Computed properties of Ge8Se5S3 (Cm)

This crystal was built from GeS (P3m1) by replacing 62.5% of the S by Se in an ordered pattern.

We optimised the atoms and lattice with plane-wave r2SCAN+rVV10 in VASP, keeping the symmetry. We then ran the hybrid HSE06 (VASP) on the result. For comparison we relaxed it with rev-vdW-DF2 (VASP).

Computing times, on virtual CPUs of a shared Intel Xeon server
Method | k-points | One run
r2SCAN+rVV10 (VASP) | 6×6×4 | 8.2 min on 16 CPUs
rev-vdW-DF2 (VASP) | 6×6×4 | 5.3 min on 12 CPUs
r2SCAN-L (VASP) | 6×6×4 | 5.2 min on 12 CPUs
SCAN (VASP) | 6×6×4 | 13 min on 2 CPUs
HSE06 (VASP) | 3×3×2 | 29 min on 16 CPUs
One run is the wall time to compute the 16-atom cell from scratch, at fixed geometry with those k-points, plus any analysis of its bands, orbitals and charges, which differs between methods. Semilocal runs correct the energies, forces and stresses of HSE06 (VASP) for a coarse k-mesh, and a single run's time leaves them out.

The formation energy's elemental references include the S8 molecule. The HSE06 k-mesh is coarse, which can put its gap about 0.05 eV off. The density of states is a broadened average over interpolated bands, and can be 20% or more from the value at the Fermi level itself.

Method | Band gap (eV) | Formation energy (eV/atom) | Volume per atom (Å³) | Density of states within 0.4 eV of E_F (states/eV per atom)
r2SCAN+rVV10 | 0.38 | −0.195 | 25.35 | n/a
HSE06 | 0.74 | n/a | n/a | n/a
rev-vdW-DF2 | 0.00 | −0.237 | 25.05 | 0.09

In r2SCAN+rVV10 the valence edge is mainly Se p, S p and Ge s; the conduction edge is mainly Ge p and Se p.

Its r2SCAN+rVV10 energy of mixing from GeS and GeSe in the P3m1 structure is +5 meV/atom.

data_Ge8Se5S3
_symmetry_space_group_name_H-M 'Cm'
_symmetry_Int_Tables_number 8
_cell_length_a 12.411
_cell_length_b 7.174
_cell_length_c 9.113
_cell_angle_alpha 90
_cell_angle_beta 90.09
_cell_angle_gamma 90
loop_
_atom_site_label
_atom_site_fract_x
_atom_site_fract_y
_atom_site_fract_z
Se1 0.1664 0 0.1485
Se2 0.1675 0 0.6496
Se3 0.4176 0.2504 0.1508
S1 0.4161 0.2495 0.6377
S2 0.6664 0 0.1352
Se4 0.6666 0 0.6529
Ge1 0.2495 0.2547 0.9914
Ge2 0.2526 0.2522 0.4925
Ge3 0.9992 0 0.99
Ge4 0.9965 0 0.4936
Ge5 0.502 0 0.9908
Ge6 0.4972 0 0.4936